Relaxed structures: In5PAs3Sb

Films of In5PAs3Sb with (11-20) faces were cut to different thicknesses. Each has the bulk's composition, and bare surfaces. Indices refer to the conventional cell of the ordered crystal (R3m). The in-plane lattice was held at the bulk's, and all atoms relaxed.

The (11-20) surface of In5PAs3Sb (R3m), 4.3 Å film, relaxed in PBEsol (VASP):
20
Lattice="17.9164 0.0004 0 -1.05 7.4381 0 0 0 15.1688" pbc="T T F"
Sb 10.164 5.006 5.967
As 14.426 0.684 6.243
As 6.963 1.93 6.234
As -0.339 3.635 6.251
P 2.8 6.495 6.427
In 12.56 5.82 7.22
In 16.733 1.376 7.281
In 9.257 2.678 7.272
In 1.967 4.283 7.306
In 5.06 7.144 7.334
In 5.585 3.425 7.835
In 2.492 0.564 7.863
In 13.085 2.101 7.949
In 16.208 5.095 7.888
In 8.732 6.398 7.897
P 3.325 2.776 8.742
As 13.901 4.403 8.926
As 6.438 5.649 8.934
As -0.864 7.354 8.918
Sb 10.689 1.287 9.201

The (11-20) surface of In5PAs3Sb (R3m), 6.5 Å film, relaxed in PBEsol (VASP):
30
Lattice="17.9164 0.0004 0 -1.05 7.4381 0 0 0 17.3376" pbc="T T F"
Sb 9.97 5.29 6.038
As 14.326 0.796 6.26
As 6.651 2.218 6.266
As -0.47 3.778 6.268
P 2.616 6.663 6.407
In 9.163 2.723 6.794
In 16.805 1.321 6.912
In 12.619 5.768 6.883
In 5.018 7.194 6.939
In 2.001 4.275 6.976
In 2.855 0.222 8.669
Sb 10.697 1.308 8.669
In 13.529 1.664 8.669
P 3.267 2.808 8.669
In 5.84 3.107 8.669
As 13.945 4.32 8.669
In 16.605 4.657 8.669
As 6.399 5.732 8.669
In 9.069 5.986 8.669
As -0.834 7.297 8.669
In 16.805 1.321 10.426
In 2.001 4.275 10.362
In 5.018 7.194 10.399
In 9.163 2.723 10.543
In 12.619 5.768 10.454
P 2.616 6.663 10.93
As 14.326 0.796 11.077
As 6.651 2.218 11.071
As -0.47 3.778 11.069
Sb 9.97 5.29 11.3

The (11-20) surface of In5PAs3Sb (R3m), 8.7 Å film, relaxed in PBEsol (VASP):
40
Lattice="17.9164 0.0004 0 -1.05 7.4381 0 0 0 19.5063" pbc="T T F"
Sb 9.995 5.258 5.869
As 6.658 2.192 6.235
As 14.34 0.803 6.252
As -0.428 3.755 6.259
P 2.594 6.651 6.463
In 9.129 2.795 6.879
In 12.536 5.83 6.989
In 16.763 1.371 7.076
In 4.96 7.236 7.095
In 1.967 4.301 7.171
In 8.952 6.121 8.358
In 13.414 1.787 8.526
In 5.804 3.188 8.536
In 16.499 4.765 8.499
In 2.778 0.292 8.608
As 13.878 4.402 8.731
Sb 10.622 1.382 8.755
P 3.264 2.84 8.777
As 6.349 5.781 8.751
As -0.893 7.355 8.796
As -0.368 3.636 10.71
P 2.739 6.56 10.729
As 14.403 0.683 10.775
As 6.874 2.062 10.755
Sb 10.097 5.101 10.752
In 2.253 4.011 10.898
In 17.024 1.046 11.007
In 12.889 5.506 10.98
In 5.279 6.907 10.97
In 9.477 2.402 11.148
In 2.492 0.582 12.336
In 5.485 3.517 12.412
In 16.238 5.09 12.43
In 13.061 2.111 12.518
In 8.604 6.514 12.627
P 3.119 2.932 13.044
As 0.097 0.036 13.247
As 13.815 4.522 13.254
As 6.133 5.911 13.272
Sb 10.52 1.539 13.637
